Relaxed structures: ZrSn3S4Se4

Biaxial strain was applied to ZrSn3S4Se4 in the (0001) plane. Positive strain is tensile. Indices refer to the conventional cell of the ordered crystal (P3m1). The atoms and the rest of the lattice relaxed, so that the only stress is the imposed one.

ZrSn3S4Se4 (P3m1), -1.2% biaxial strain in the (0001) plane, relaxed in PBE+D3(BJ) (GPAW):
{"group": "P3m1", "cell": {"a": 3.679, "c": 23.948}, "sites": [["S", "1a", 0, 0, 0.3777], ["S", "1a", 0, 0, 0.8703], ["S", "1b", "1/3", "2/3", 0.5008], ["S", "1b", "1/3", "2/3", 0.7526], ["Se", "1b", "1/3", "2/3", 0.0003], ["Se", "1b", "1/3", "2/3", 0.2557], ["Se", "1c", "2/3", "1/3", 0.1204], ["Se", "1c", "2/3", "1/3", 0.6225], ["Sn", "1a", 0, 0, 0.6907], ["Sn", "1c", "2/3", "1/3", 0.4391], ["Sn", "1c", "2/3", "1/3", 0.9319], ["Zr", "1a", 0, 0, 0.1879]]}

ZrSn3S4Se4 (P3m1), +1.2% biaxial strain in the (0001) plane, relaxed in PBE+D3(BJ) (GPAW):
{"group": "P3m1", "cell": {"a": 3.768, "c": 23.541}, "sites": [["S", "1a", 0, 0, 0.3786], ["S", "1a", 0, 0, 0.8696], ["S", "1b", "1/3", "2/3", 0.5011], ["S", "1b", "1/3", "2/3", 0.7524], ["Se", "1b", "1/3", "2/3", 0.2555], ["Se", "1b", "1/3", "2/3", 0.9993], ["Se", "1c", "2/3", "1/3", 0.1212], ["Se", "1c", "2/3", "1/3", 0.6227], ["Sn", "1a", 0, 0, 0.6908], ["Sn", "1c", "2/3", "1/3", 0.4397], ["Sn", "1c", "2/3", "1/3", 0.9309], ["Zr", "1a", 0, 0, 0.1882]]}

ZrSn3S4Se4 (P3m1), +2.4% biaxial strain in the (0001) plane, relaxed in PBE+D3(BJ) (GPAW):
{"group": "P3m1", "cell": {"a": 3.813, "c": 23.32}, "sites": [["S", "1a", 0, 0, 0.3791], ["S", "1a", 0, 0, 0.8691], ["S", "1b", "1/3", "2/3", 0.5013], ["S", "1b", "1/3", "2/3", 0.7524], ["Se", "1b", "1/3", "2/3", 0.2554], ["Se", "1b", "1/3", "2/3", 0.9987], ["Se", "1c", "2/3", "1/3", 0.1216], ["Se", "1c", "2/3", "1/3", 0.6228], ["Sn", "1a", 0, 0, 0.6908], ["Sn", "1c", "2/3", "1/3", 0.44], ["Sn", "1c", "2/3", "1/3", 0.9304], ["Zr", "1a", 0, 0, 0.1884]]}

ZrSn3S4Se4 (P3m1), +2.4% biaxial strain in the (0001) plane, other dimensions held, relaxed in PBE+D3(BJ) (GPAW):
{"group": "P3m1", "cell": {"a": 3.813, "c": 23.748}, "sites": [["S", "1a", 0, 0, 0.3796], ["S", "1a", 0, 0, 0.8707], ["S", "1b", "1/3", "2/3", 0.5], ["S", "1b", "1/3", "2/3", 0.7514], ["Se", "1b", "1/3", "2/3", 0.2541], ["Se", "1b", "1/3", "2/3", 0.9983], ["Se", "1c", "2/3", "1/3", 0.1224], ["Se", "1c", "2/3", "1/3", 0.6238], ["Sn", "1a", 0, 0, 0.6908], ["Sn", "1c", "2/3", "1/3", 0.4397], ["Sn", "1c", "2/3", "1/3", 0.9311], ["Zr", "1a", 0, 0, 0.1882]]}
